Relaxed structures: ScMn5Sn2C2

Biaxial strain was applied to ScMn5Sn2C2 in the (110) plane. Positive strain is tensile. Indices refer to the conventional cell of the ordered crystal (I4/mmm). The atoms and the rest of the lattice relaxed, so that the only stress is the imposed one.

ScMn5Sn2C2 (I4/mmm), -1.5% biaxial strain in the (110) plane, spin-polarized, relaxed in PBE (Quantum ESPRESSO):
{"group": "Fmmm", "cell": {"a": 8.022, "b": 8.295, "c": 8.446}, "sites": [["C", "8i", 0, 0, 0.2613], ["Mn", "4b", 0, 0, 0.5], ["Mn", "8c", 0, 0.25, 0.25], ["Mn", "8d", 0.25, 0, 0.25], ["Sc", "4a", 0, 0, 0], ["Sn", "8e", 0.25, 0.25, 0]]}

ScMn5Sn2C2 (I4/mmm), -0.75% biaxial strain in the (110) plane, spin-polarized, relaxed in PBE (Quantum ESPRESSO):
{"group": "Fmmm", "cell": {"a": 8.083, "b": 8.225, "c": 8.511}, "sites": [["C", "8i", 0, 0, 0.2611], ["Mn", "4b", 0, 0, 0.5], ["Mn", "8c", 0, 0.25, 0.25], ["Mn", "8d", 0.25, 0, 0.25], ["Sc", "4a", 0, 0, 0], ["Sn", "8e", 0.25, 0.25, 0]]}

ScMn5Sn2C2 (I4/mmm), +0.75% biaxial strain in the (110) plane, spin-polarized, relaxed in PBE (Quantum ESPRESSO):
{"group": "Fmmm", "cell": {"a": 8.071, "b": 8.206, "c": 8.639}, "sites": [["C", "8i", 0, 0, 0.2609], ["Mn", "4b", 0, 0, 0.5], ["Mn", "8c", 0, 0.25, 0.25], ["Mn", "8d", 0.25, 0, 0.25], ["Sc", "4a", 0, 0, 0], ["Sn", "8e", 0.25, 0.25, 0]]}

ScMn5Sn2C2 (I4/mmm), +1.5% biaxial strain in the (110) plane, spin-polarized, relaxed in PBE (Quantum ESPRESSO):
{"group": "Fmmm", "cell": {"a": 8.005, "b": 8.267, "c": 8.704}, "sites": [["C", "8i", 0, 0, 0.2609], ["Mn", "4b", 0, 0, 0.5], ["Mn", "8c", 0, 0.25, 0.25], ["Mn", "8d", 0.25, 0, 0.25], ["Sc", "4a", 0, 0, 0], ["Sn", "8e", 0.25, 0.25, 0]]}

ScMn5Sn2C2 (I4/mmm), +1.5% biaxial strain in the (110) plane, other dimensions held, spin-polarized, relaxed in PBE (Quantum ESPRESSO):
{"group": "Fmmm", "cell": {"a": 8.145, "b": 8.267, "c": 8.704}, "sites": [["C", "8i", 0, 0, 0.2608], ["Mn", "4b", 0, 0, 0.5], ["Mn", "8c", 0, 0.25, 0.25], ["Mn", "8d", 0.25, 0, 0.25], ["Sc", "4a", 0, 0, 0], ["Sn", "8e", 0.25, 0.25, 0]]}
